Crystal record: Hg3Zn2Se5 (Imm2)

This crystal was derived from Hg3Zn2Te5 (Imm2; itself made from HgTe by substitution) by replacing Te by Se.

How was it computed?
We optimised the atoms and lattice with plane-wave r2SCAN in our DFT code, keeping the symmetry. We then ran the hybrid HSE06 (our DFT code) on the result.

Computing times, on virtual CPUs of a shared AMD EPYC server
Method | k-points | One run
r2SCAN (our DFT code) | 6×6×6 | 3.4 min on 1 CPU
TASK (GPAW) | 6×6×6 | not given
r2SCAN+D4 (our DFT code) | 6×6×6 | 2.1 min on 1 CPU
HSE06 (our DFT code) | 3×3×3 | 80 s on 2 CPUs
B3LYP (our DFT code) | 3×3×3 | 80 s on 2 CPUs
One run is the wall time to compute the 10-atom cell from scratch, at fixed geometry with those k-points, plus any analysis of its bands, orbitals and charges, which differs between methods.

Spin-orbit coupling is left out of the properties listed below, though the crystal holds Hg. For the thermal conductivity, force constants were fitted to randomly displaced supercells, with k-meshes of their own, for the phonons' Boltzmann equation with three-phonon, four-phonon and isotope scattering. The crystal is perfect, ordered and at its 0 K volume, and conduction and scattering by electrons are left out. With r2SCAN or PBEsol, half of about 90 measured crystals came within a fifth and nine in ten within a factor of 2, not counting the softest and most anharmonic, for which no value is given. Heat that tunnels between modes is added, by Wigner's formula. Where a gap was too narrow for Born charges, long-range dipole forces are left out, which in tests changed a value by up to about 10%. A random alloy can conduct several times less than an ordered one, and tens of times less if its masses differ widely. A learned potential lacks long-range dipole forces, and is typically 10 to 25% from DFT.

What does the calculation predict?
Property | r2SCAN | HSE06
Band gap (eV) | 0.11 | 0.63
Formation energy (eV/atom) | −0.479 | n/a
Volume per atom (Å³) | 26.58 | n/a
Mean lattice thermal conductivity at 300 K (W/(m K)) | 0.84 | n/a

The r2SCAN gap is so narrow that the bands may be crossed or inverted. PBEsol in our DFT code disagrees on the mean lattice thermal conductivity at 300 K, giving 1.11 W/(m K).

What is known of its stability?
At 0 K, r2SCAN finds no imaginary vibration at the zone centre.

Where are the atoms?
Orthorhombic, Imm2 (No. 44), with a = 4.195 Å, b = 21.048 Å, c = 6.020 Å
Zn 4d (0, 0.4029, 0.998)
Se 4d (0, 0.0995, 0.278), 2b (0, 1/2, 0.226), 4d (0, 0.3074, 0.231)
Hg 2a (0, 0, 0.001), 4d (0, 0.1992, 0.004)